Relaxed structures: PbSnSeTe

Films of PbSnSeTe with (11-20) faces were cut to different thicknesses. Each has the bulk's composition, and bare surfaces. The in-plane lattice was held at the bulk's, and all atoms relaxed.

PbSnSeTe (R3m), relaxed in r2SCAN (VASP):
{"group": "R3m", "cell": {"a": 4.438, "c": 21.734}, "sites": [["Pb", "3a", 0, 0, 0.2551], ["Se", "3a", 0, 0, 0.0031], ["Sn", "3a", 0, 0, 0.7442], ["Te", "3a", 0, 0, 0.4975]]}

The (11-20) surface of PbSnSeTe (R3m), 4.4 Å film, relaxed in r2SCAN (VASP):
8
Lattice="7.6827 0 0 -2.5641 7.2472 0 0 0 15.1903" pbc="T T F"
Pb 1.263 1.859 6.54
Te 3.82 0.072 6.575
Sn 3.992 5.3 6.598
Se 6.286 3.64 6.961
Se 7.568 0.016 8.229
Sn 5.274 1.677 8.593
Te 2.538 3.695 8.615
Pb -0.019 5.483 8.65

The (11-20) surface of PbSnSeTe (R3m), 6.6 Å film, relaxed in r2SCAN (VASP):
12
Lattice="7.6827 0 0 -2.5641 7.2472 0 0 0 17.3806" pbc="T T F"
Te 3.736 0.157 6.411
Pb 1.303 1.619 6.577
Sn 4.222 5.303 6.63
Se 6.196 3.716 6.702
Sn 5.085 1.842 8.69
Te 2.541 3.667 8.69
Pb -0.028 5.517 8.69
Se 5.007 7.246 8.69
Se 6.196 3.716 10.679
Pb 1.303 1.619 10.804
Sn 4.222 5.303 10.75
Te 3.736 0.157 10.969

The (11-20) surface of PbSnSeTe (R3m), 8.8 Å film, relaxed in r2SCAN (VASP):
16
Lattice="7.6827 0 0 -2.5641 7.2472 0 0 0 19.5709" pbc="T T F"
Te 3.822 0.061 6.366
Pb 1.247 1.753 6.454
Sn 4.087 5.354 6.547
Se 6.272 3.648 6.626
Se 7.585 0.028 8.318
Sn 5.217 1.764 8.351
Pb -0.045 5.471 8.449
Te 2.536 3.663 8.469
Te 3.818 0.039 11.102
Pb 1.237 1.847 11.122
Sn 3.935 5.388 11.22
Se 6.303 3.651 11.253
Se 7.554 0.024 12.945
Sn 5.369 1.731 13.024
Pb -0.035 5.377 13.117
Te 2.54 3.685 13.205
